Crystal record: K2AcLuSe4 (P2/m)

This crystal was modelled from K2AcYSe4 (P2/m) by replacing Y by Lu.

How was it computed?
r2SCAN: meta-GGA DFT (our DFT code), gave the structure
HSE06: hybrid DFT (VASP), at the r2SCAN geometry
PBEsol: plane-wave DFT (our DFT code), relaxed for itself

Computing times, on virtual CPUs of a shared AMD EPYC server
Method | k-points | One run
r2SCAN (our DFT code) | 4×6×4 | 1.8 min on 1 CPU
PBEsol (our DFT code) | 4×6×4 | 78 s on 1 CPU
mTASK (VASP) | 4×6×4 | not given
r2SCAN+SOC (our DFT code) | 4×6×4 | 67 s on 4 CPUs
HSE06 (VASP) | 2×4×2 | not given
DSH (VASP) | 2×4×2 | not given
HSE06+BSE (VASP) | 4×6×4 | not given
One run is the wall time to compute the 8-atom cell from scratch, at fixed geometry with those k-points, plus any analysis of its bands, orbitals and charges, which differs between methods. One run of DSH (VASP) leaves out the run for its permittivity. The time of a method with +BSE in its name includes its semilocal bands and screening, but not the run whose gap it borrows.

Spin-orbit coupling is left out of the properties listed below, though the crystal holds Ac.

Where are the atoms?
data_K2AcLuSe4
_symmetry_space_group_name_H-M 'P2/m'
_symmetry_Int_Tables_number 10
_cell_length_a 7.553
_cell_length_b 4.346
_cell_length_c 8.041
_cell_angle_alpha 90
_cell_angle_beta 108.12
_cell_angle_gamma 90
loop_
_atom_site_label
_atom_site_fract_x
_atom_site_fract_y
_atom_site_fract_z
K1 0 0 0
K2 0.5 0.5 0
Se1 0.2155 0 0.7054
Se2 0.2384 0.5 0.285
Lu1 0 0.5 0.5
Ac1 0.5 0 0.5

What does the calculation predict?
Property | r2SCAN | HSE06 | PBEsol
Band gap (eV) | 2.52 | 2.99 | 1.97
Formation energy (eV/atom) | −2.012 | n/a | −1.713
Volume per atom (Å³) | 31.36 | n/a | 30.35
Mean static permittivity | 12.3 | n/a | 13.5
Bulk modulus (GPa) | n/a | n/a | 36
Harmonic-mean hole mass (m_e) | 0.56 | n/a | 0.47

In r2SCAN the gap is nearly direct; the valence edge is mainly Se p; the conduction edge is mainly Ac d and Lu d. mTASK in the program VASP disagrees on the band gap, giving 3.89 eV. The hybrid DSH in the program VASP disagrees on the band gap, giving 3.75 eV. Excitons were added by the Bethe-Salpeter equation (HSE06+BSE, in VASP), on r2SCAN bands moved rigidly to the gap of HSE06. The equation's k-mesh and limited bands can put its refractive index 5% off, or 10% near the absorption edge. HSE06's gap is often 1 to 3 eV too narrow in a wide-gap crystal, and about 1 eV in a thin film, which puts the excitons too low by as much, and an index up to 15% too high. In HSE06+BSE, the mean refractive index at 589 nm is 2.59.

What is known of its stability?
At 0 K, r2SCAN finds no imaginary vibration at the zone centre.